Relaxed structures: Y3RuNi2

Films of Y3RuNi2 were cut with (110) or (101) faces. Each has the bulk's composition, and bare surfaces. Indices refer to the conventional cell of the ordered crystal (P4/mmm). On the cubic axes of the simpler crystal in which Ni and Ru aren't told apart, (110) is of the type {110} and (101) is of the type {310}. The in-plane lattice was held at the bulk's, and all atoms relaxed.

Y3RuNi2 (P4/mmm), relaxed in PBEsol (VASP):
{"group": "P4/mmm", "cell": {"a": 3.338, "c": 10.032}, "sites": [["Ni", "2h", 0.5, 0.5, 0.1635], ["Ru", "1d", 0.5, 0.5, 0.5], ["Y", "1a", 0, 0, 0], ["Y", "2g", 0, 0, 0.3343]]}

The (110) surface of Y3RuNi2 (P4/mmm), 9.4 Å film, relaxed in r2SCAN (VASP):
24
Lattice="10.1441 0 0 0 4.7757 0 0 0 20.0794" pbc="T T F"
Y 0 2.388 6.404
Y 3.413 2.388 6.393
Y 6.731 2.388 6.393
Ru 5.072 0 6.669
Ni 1.656 0 6.759
Ni 8.488 0 6.759
Ni 1.655 2.388 8.626
Ni 8.489 2.388 8.626
Ru 5.072 2.388 8.786
Y 0 0 8.883
Y 3.393 0 8.864
Y 6.751 0 8.864
Y 0 2.388 11.197
Y 3.393 2.388 11.216
Y 6.751 2.388 11.216
Ru 5.072 0 11.293
Ni 1.655 0 11.454
Ni 8.489 0 11.454
Ni 1.656 2.388 13.32
Ni 8.488 2.388 13.32
Ru 5.072 2.388 13.41
Y 0 0 13.675
Y 3.413 0 13.686
Y 6.731 0 13.686

The (110) surface of Y3RuNi2 (P4/mmm), 9.4 Å film, relaxed in PBEsol (VASP):
24
Lattice="10.0315 0 0 0 4.721 0 0 0 20.0794" pbc="T T F"
Y 0 2.361 6.433
Y 3.38 2.361 6.428
Y 6.652 2.361 6.428
Ru 5.016 0 6.741
Ni 1.638 0 6.802
Ni 8.393 0 6.802
Ni 1.634 2.361 8.611
Ni 8.398 2.361 8.611
Ru 5.016 2.361 8.785
Y 0 0 8.902
Y 3.35 0 8.888
Y 6.682 0 8.888
Y 0 2.361 11.177
Y 3.35 2.361 11.192
Y 6.682 2.361 11.192
Ru 5.016 0 11.294
Ni 1.634 0 11.469
Ni 8.398 0 11.469
Ni 1.638 2.361 13.277
Ru 5.016 2.361 13.339
Ni 8.393 2.361 13.277
Y 0 0 13.647
Y 3.38 0 13.651
Y 6.652 0 13.651

The (101) surface of Y3RuNi2 (P4/mmm), 12.7 Å film, relaxed in r2SCAN (VASP):
24
Lattice="10.6914 0 0 0 3.3769 0 0 0 24.6333" pbc="T T F"
Y 6.023 0 6.483
Ni 0.89 1.688 6.868
Y 9.545 0 7.443
Ru 4.401 1.688 7.735
Ni 7.398 1.688 8.39
Y 2.244 0 8.519
Ni 0.011 1.688 9.428
Y 5.412 0 9.803
Y 8.596 0 10.648
Ru 3.261 1.688 10.763
Y 1.108 0 11.68
Ni 6.556 1.688 11.908
Ni 9.511 1.688 12.725
Y 4.267 0 12.954
Ru 2.114 1.688 13.87
Y 7.471 0 13.985
Y 10.655 0 14.831
Ni 5.365 1.688 15.206
Y 3.131 0 16.115
Ni 8.669 1.688 16.244
Ru 0.974 1.688 16.898
Y 6.522 0 17.19
Ni 4.486 1.688 17.765
Y 10.044 0 18.15

The (101) surface of Y3RuNi2 (P4/mmm), 12.7 Å film, relaxed in PBEsol (VASP):
24
Lattice="10.5724 0 0 0 3.3383 0 0 0 24.6333" pbc="T T F"
Y 5.934 0 6.536
Ni 0.857 1.669 6.921
Y 9.416 0 7.483
Ru 4.344 1.669 7.8
Ni 7.296 1.669 8.435
Y 2.2 0 8.554
Ni 10.555 1.669 9.458
Y 5.344 0 9.837
Y 8.493 0 10.661
Ru 3.217 1.669 10.782
Y 1.092 0 11.683
Ni 6.48 1.669 11.921
Ni 9.408 1.669 12.712
Y 4.224 0 12.95
Ru 2.099 1.669 13.851
Y 7.395 0 13.972
Y 10.544 0 14.797
Ni 5.333 1.669 15.175
Y 3.116 0 16.079
Ni 8.592 1.669 16.198
Ru 0.972 1.669 16.834
Y 6.472 0 17.151
Ni 4.459 1.669 17.712
Y 9.954 0 18.098
